Relaxed structures: CoNiGeSi

In CoNiGeSi, every Ni atom was replaced by Ru, Ir or Pt. Each began in the structure of CoNiGeSi, and the atoms and the lattice relaxed within its symmetry.

CoNiGeSi (Pmn21), relaxed in r2SCAN (VASP):
{"group": "Pmn2_1", "cell": {"a": 3.277, "b": 5.197, "c": 5.807}, "sites": [["Co", "2a", 0, 0.2636, 0.695], ["Ge", "2a", 0, 0.9351, 0.4225], ["Ni", "2a", 0, 0.747, 0.8051], ["Si", "2a", 0, 0.4416, 0.0774]]}

CoRuGeSi (Pmn21), spin-polarized, relaxed in r2SCAN (VASP) (doubtful):
{"group": "Pmn2_1", "cell": {"a": 3.045, "b": 5.619, "c": 6.239}, "sites": [["Co", "2a", 0, 0.2598, 0.6951], ["Ge", "2a", 0, 0.9316, 0.4378], ["Ru", "2a", 0, 0.7465, 0.8056], ["Si", "2a", 0, 0.4426, 0.0616]]}

CoRuGeSi (Pmn21), spin-polarized, relaxed in PBE (CP2K) (doubtful):
{"group": "Pmn2_1", "cell": {"a": 3.052, "b": 5.697, "c": 6.293}, "sites": [["Co", "2a", 0, 0.2609, 0.6953], ["Ge", "2a", 0, 0.9339, 0.4385], ["Ru", "2a", 0, 0.7444, 0.805], ["Si", "2a", 0, 0.4444, 0.0611]]}

CoIrGeSi (Pmn21), relaxed in LDA (VASP):
{"group": "Pmn2_1", "cell": {"a": 3.206, "b": 5.405, "c": 6.136}, "sites": [["Co", "2a", 0, 0.2573, 0.7008], ["Ge", "2a", 0, 0.9268, 0.4278], ["Ir", "2a", 0, 0.7472, 0.8008], ["Si", "2a", 0, 0.4471, 0.0706]]}

CoIrGeSi (Pmn21), relaxed in r2SCAN (VASP):
{"group": "Pmn2_1", "cell": {"a": 3.191, "b": 5.473, "c": 6.23}, "sites": [["Co", "2a", 0, 0.2556, 0.703], ["Ge", "2a", 0, 0.9278, 0.4306], ["Ir", "2a", 0, 0.7437, 0.7999], ["Si", "2a", 0, 0.4444, 0.0665]]}

CoIrGeSi (Pmn21), relaxed in PBE (CP2K):
{"group": "Pmn2_1", "cell": {"a": 3.277, "b": 5.495, "c": 6.224}, "sites": [["Co", "2a", 0, 0.2568, 0.7008], ["Ge", "2a", 0, 0.9293, 0.4278], ["Ir", "2a", 0, 0.7421, 0.8005], ["Si", "2a", 0, 0.4438, 0.0709]]}

CoPtGeSi (Pmn21), relaxed in LDA (VASP):
{"group": "Pmn2_1", "cell": {"a": 3.471, "b": 5.278, "c": 5.944}, "sites": [["Co", "2a", 0, 0.2568, 0.6981], ["Ge", "2a", 0, 0.9223, 0.412], ["Pt", "2a", 0, 0.7482, 0.8052], ["Si", "2a", 0, 0.4437, 0.0848]]}

CoPtGeSi (Pmn21), relaxed in PBE (CP2K):
{"group": "Pmn2_1", "cell": {"a": 3.535, "b": 5.386, "c": 6.057}, "sites": [["Co", "2a", 0, 0.2561, 0.6987], ["Ge", "2a", 0, 0.9248, 0.4128], ["Pt", "2a", 0, 0.7437, 0.8046], ["Si", "2a", 0, 0.4411, 0.0838]]}

CoRuGeSi (Pmn21), held on the lattice of CoNiGeSi, relaxed in LDA (VASP):
{"group": "Pmn2_1", "cell": {"a": 3.2, "b": 5.209, "c": 5.744}, "sites": [["Co", "2a", 0, 0.2668, 0.6934], ["Ge", "2a", 0, 0.9169, 0.4208], ["Ru", "2a", 0, 0.7584, 0.8112], ["Si", "2a", 0, 0.4382, 0.0746]]}

CoRuGeSi (Pmn21), held on the lattice of CoNiGeSi, relaxed in r2SCAN (VASP):
{"group": "Pmn2_1", "cell": {"a": 3.277, "b": 5.196, "c": 5.807}, "sites": [["Co", "2a", 0, 0.266, 0.6954], ["Ge", "2a", 0, 0.9155, 0.419], ["Ru", "2a", 0, 0.7578, 0.8094], ["Si", "2a", 0, 0.4383, 0.0762]]}

CoRuGeSi (Pmn21), held on the lattice of CoNiGeSi, relaxed in PBE (CP2K):
{"group": "Pmn2_1", "cell": {"a": 3.268, "b": 5.324, "c": 5.881}, "sites": [["Co", "2a", 0, 0.2666, 0.6942], ["Ge", "2a", 0, 0.9191, 0.422], ["Ru", "2a", 0, 0.7546, 0.8098], ["Si", "2a", 0, 0.4381, 0.074]]}
